Ti4NbW3Cu4 (P-1)

This crystal was built from TiWCu (P4/nmm) by replacing 25% of the W by Nb in an ordered pattern, then rearranging the Nb and W atoms into a pattern of space group P-1.

How was it computed?
r2SCAN: meta-GGA DFT (our DFT code), gave the structure
HSE06: hybrid DFT (our DFT code), at the r2SCAN geometry
PBEsol: plane-wave DFT (our DFT code), relaxed for itself

Computing times, on virtual CPUs of a shared AMD EPYC server
Method | k-points | One run
r2SCAN (our DFT code) | 5×5×5 | 2.3 min on 4 CPUs
r2SCAN (VASP) | 5×5×5 | not given
PBEsol (our DFT code) | 5×5×5 | 3.2 min on 2 CPUs
HSE06 (our DFT code) | 5×5×5 | 3.2 min on 16 CPUs
HSE12s (our DFT code) | 5×5×5 | 3.5 min on 16 CPUs
One run is the wall time to compute the 24-atom cell from scratch, at fixed geometry with those k-points, plus any analysis of its bands, orbitals and charges, which differs between methods.

HSE06 tends to make a metal's bands too wide and its moments too large, so a GGA is often nearer to measurement. The density of states is a broadened average over interpolated bands, and can be 20% or more from the value at the Fermi level itself. The k-mesh alone can make changes of about 3% in the density of states, so its trend here is hardly resolved.

What does the calculation predict?
Method | Formation energy (eV/atom) | Volume per atom (Å³) | Density of states within 0.4 eV of E_F (states/eV per atom)
r2SCAN | −0.113 | 14.79 | 0.64
HSE06 | n/a | n/a | 0.51
PBEsol | −0.121 | 14.49 | 0.66

It has no band gap in r2SCAN, and the states at the Fermi level are mainly Ti d and W d. It has none in HSE06 or HSE12s either.

What is known of its stability?
At 0 K, PBEsol finds no imaginary vibration at the zone centre.

Where are the atoms?
Triclinic, P-1 (No. 2), with a = 6.329 Å, b = 6.329 Å, c = 9.404 Å, α = 109.6°, β = 90.1°, γ = 90.0°
Ti 2i (0.126, 0.009, 0.271), 2i (0.623, 0.512, 0.269), 2i (0.623, 0.008, 0.269), 2i (0.126, 0.511, 0.269)
Cu 2i (0.125, 0.660, 0.572), 2i (0.625, 0.160, 0.570), 2i (0.375, 0.340, 0.428), 2i (0.125, 0.161, 0.572)
Nb 2i (0.874, 0.169, 0.086)
W 2i (0.376, 0.668, 0.089), 2i (0.376, 0.170, 0.086), 2i (0.127, 0.333, 0.913)